Relaxed structures: TiTaW6

In TiTaW6, every W atom was replaced by Nb or Mo. Each began in the structure of TiTaW6, and the atoms and the lattice relaxed within its symmetry.

TiTaW6 (Amm2), relaxed in PBEsol (our DFT code):
{"group": "Amm2", "cell": {"a": 4.466, "b": 6.331, "c": 8.937}, "sites": [["Ta", "2b", 0.5, 0, 0.7518], ["Ti", "2a", 0, 0, 0.0001], ["W", "2a", 0, 0, 0.5006], ["W", "2b", 0.5, 0, 0.2491], ["W", "4d", 0, 0.2469, 0.2499], ["W", "4e", 0.5, 0.2488, 0.5008]]}

TiTaW6 (Amm2), relaxed in AM05 (Quantum ESPRESSO):
{"group": "Amm2", "cell": {"a": 4.461, "b": 6.323, "c": 8.925}, "sites": [["Ta", "2b", 0.5, 0, 0.7517], ["Ti", "2a", 0, 0, 0.0001], ["W", "2a", 0, 0, 0.5005], ["W", "2b", 0.5, 0, 0.2492], ["W", "4d", 0, 0.2471, 0.2499], ["W", "4e", 0.5, 0.2489, 0.5008]]}

TiTaW6 (Amm2), relaxed in SG4 (VASP):
{"group": "Amm2", "cell": {"a": 4.47, "b": 6.343, "c": 8.95}, "sites": [["Ta", "2b", 0.5, 0, 0.7518], ["Ti", "2a", 0, 0, 0], ["W", "2a", 0, 0, 0.5006], ["W", "2b", 0.5, 0, 0.2492], ["W", "4d", 0, 0.2469, 0.2499], ["W", "4e", 0.5, 0.2488, 0.5008]]}

TiTaW6 (Amm2), relaxed in r2SCAN+SOC (our DFT code):
{"group": "Amm2", "cell": {"a": 4.489, "b": 6.37, "c": 8.985}, "sites": [["Ta", "2b", 0.5, 0, 0.7518], ["Ti", "2a", 0, 0, 0.9999], ["W", "2a", 0, 0, 0.5007], ["W", "2b", 0.5, 0, 0.2493], ["W", "4d", 0, 0.2467, 0.2499], ["W", "4e", 0.5, 0.2481, 0.5008]]}

TiTaW6 (Amm2), relaxed in HSE06 (our DFT code):
{"group": "Amm2", "cell": {"a": 4.481, "b": 6.373, "c": 8.947}, "sites": [["Ta", "2b", 0.5, 0, 0.7518], ["Ti", "2a", 0, 0, 0.9998], ["W", "2a", 0, 0, 0.5008], ["W", "2b", 0.5, 0, 0.2491], ["W", "4d", 0, 0.2465, 0.2499], ["W", "4e", 0.5, 0.248, 0.5008]]}

TiTaNb6 (Amm2), relaxed in SG4 (VASP):
{"group": "Amm2", "cell": {"a": 4.591, "b": 6.55, "c": 9.275}, "sites": [["Nb", "2a", 0, 0, 0.5033], ["Nb", "2b", 0.5, 0, 0.2452], ["Nb", "4d", 0, 0.2458, 0.2503], ["Nb", "4e", 0.5, 0.2439, 0.5009], ["Ta", "2b", 0.5, 0, 0.7574], ["Ti", "2a", 0, 0, 0.9947]]}

TiTaNb6 (Amm2), relaxed in r2SCAN+SOC (our DFT code):
{"group": "Amm2", "cell": {"a": 4.621, "b": 6.616, "c": 9.378}, "sites": [["Nb", "2a", 0, 0, 0.5039], ["Nb", "2b", 0.5, 0, 0.2443], ["Nb", "4d", 0, 0.245, 0.2501], ["Nb", "4e", 0.5, 0.2427, 0.5013], ["Ta", "2b", 0.5, 0, 0.7594], ["Ti", "2a", 0, 0, 0.9924]]}

TiTaNb6 (Amm2), relaxed in HSE06 (our DFT code):
{"group": "Amm2", "cell": {"a": 4.583, "b": 6.612, "c": 9.376}, "sites": [["Nb", "2a", 0, 0, 0.5042], ["Nb", "2b", 0.5, 0, 0.2434], ["Nb", "4d", 0, 0.2436, 0.2493], ["Nb", "4e", 0.5, 0.241, 0.5025], ["Ta", "2b", 0.5, 0, 0.7632], ["Ti", "2a", 0, 0, 0.9886]]}

TiTaMo6 (Amm2), relaxed in PBEsol (our DFT code):
{"group": "Amm2", "cell": {"a": 4.45, "b": 6.286, "c": 8.878}, "sites": [["Mo", "2a", 0, 0, 0.5011], ["Mo", "2b", 0.5, 0, 0.2483], ["Mo", "4d", 0, 0.2464, 0.2501], ["Mo", "4e", 0.5, 0.2483, 0.5007], ["Ta", "2b", 0.5, 0, 0.7526], ["Ti", "2a", 0, 0, 0.9994]]}

TiTaMo6 (Amm2), relaxed in AM05 (Quantum ESPRESSO):
{"group": "Amm2", "cell": {"a": 4.441, "b": 6.28, "c": 8.866}, "sites": [["Mo", "2a", 0, 0, 0.501], ["Mo", "2b", 0.5, 0, 0.2485], ["Mo", "4d", 0, 0.2465, 0.2501], ["Mo", "4e", 0.5, 0.2483, 0.5007], ["Ta", "2b", 0.5, 0, 0.7524], ["Ti", "2a", 0, 0, 0.9995]]}

TiTaMo6 (Amm2), relaxed in SG4 (VASP):
{"group": "Amm2", "cell": {"a": 4.455, "b": 6.291, "c": 8.884}, "sites": [["Mo", "2a", 0, 0, 0.5012], ["Mo", "2b", 0.5, 0, 0.2484], ["Mo", "4d", 0, 0.2463, 0.2501], ["Mo", "4e", 0.5, 0.2482, 0.5007], ["Ta", "2b", 0.5, 0, 0.7525], ["Ti", "2a", 0, 0, 0.9994]]}

TiTaMo6 (Amm2), relaxed in r2SCAN+SOC (our DFT code):
{"group": "Amm2", "cell": {"a": 4.483, "b": 6.331, "c": 8.933}, "sites": [["Mo", "2a", 0, 0, 0.5015], ["Mo", "2b", 0.5, 0, 0.2479], ["Mo", "4d", 0, 0.2462, 0.2501], ["Mo", "4e", 0.5, 0.2477, 0.5007], ["Ta", "2b", 0.5, 0, 0.753], ["Ti", "2a", 0, 0, 0.9989]]}

TiTaMo6 (Amm2), relaxed in HSE06 (our DFT code):
{"group": "Amm2", "cell": {"a": 4.465, "b": 6.316, "c": 8.887}, "sites": [["Mo", "2a", 0, 0, 0.5017], ["Mo", "2b", 0.5, 0, 0.2476], ["Mo", "4d", 0, 0.2458, 0.2499], ["Mo", "4e", 0.5, 0.2473, 0.5009], ["Ta", "2b", 0.5, 0, 0.7533], ["Ti", "2a", 0, 0, 0.9988]]}

TiTaNb6 (Amm2), held on the lattice of TiTaW6, relaxed in r2SCAN (our DFT code):
{"group": "Amm2", "cell": {"a": 4.486, "b": 6.373, "c": 8.984}, "sites": [["Nb", "2a", 0, 0, 0.5035], ["Nb", "2b", 0.5, 0, 0.2449], ["Nb", "4d", 0, 0.2457, 0.2503], ["Nb", "4e", 0.5, 0.2451, 0.5008], ["Ta", "2b", 0.5, 0, 0.7574], ["Ti", "2a", 0, 0, 0.9949]]}

TiTaNb6 (Amm2), held on the lattice of TiTaW6, relaxed in PBEsol (our DFT code):
{"group": "Amm2", "cell": {"a": 4.465, "b": 6.332, "c": 8.937}, "sites": [["Nb", "2a", 0, 0, 0.5028], ["Nb", "2b", 0.5, 0, 0.2459], ["Nb", "4d", 0, 0.2466, 0.2504], ["Nb", "4e", 0.5, 0.2465, 0.5006], ["Ta", "2b", 0.5, 0, 0.7558], ["Ti", "2a", 0, 0, 0.9964]]}

TiTaNb6 (Amm2), held on the lattice of TiTaW6, relaxed in SG4 (VASP):
{"group": "Amm2", "cell": {"a": 4.47, "b": 6.344, "c": 8.95}, "sites": [["Nb", "2a", 0, 0, 0.5029], ["Nb", "2b", 0.5, 0, 0.2459], ["Nb", "4d", 0, 0.2462, 0.2503], ["Nb", "4e", 0.5, 0.2463, 0.5007], ["Ta", "2b", 0.5, 0, 0.7559], ["Ti", "2a", 0, 0, 0.9962]]}

TiTaNb6 (Amm2), held on the lattice of TiTaW6, relaxed in r2SCAN+SOC (our DFT code):
{"group": "Amm2", "cell": {"a": 4.489, "b": 6.37, "c": 8.985}, "sites": [["Nb", "2a", 0, 0, 0.5037], ["Nb", "2b", 0.5, 0, 0.2449], ["Nb", "4d", 0, 0.2456, 0.2503], ["Nb", "4e", 0.5, 0.2453, 0.5009], ["Ta", "2b", 0.5, 0, 0.7573], ["Ti", "2a", 0, 0, 0.9947]]}

TiTaNb6 (Amm2), held on the lattice of TiTaW6, relaxed in HSE06 (our DFT code):
{"group": "Amm2", "cell": {"a": 4.48, "b": 6.373, "c": 8.948}, "sites": [["Nb", "2a", 0, 0, 0.5035], ["Nb", "2b", 0.5, 0, 0.2437], ["Nb", "4d", 0, 0.2452, 0.25], ["Nb", "4e", 0.5, 0.2437, 0.5015], ["Ta", "2b", 0.5, 0, 0.7596], ["Ti", "2a", 0, 0, 0.9933]]}
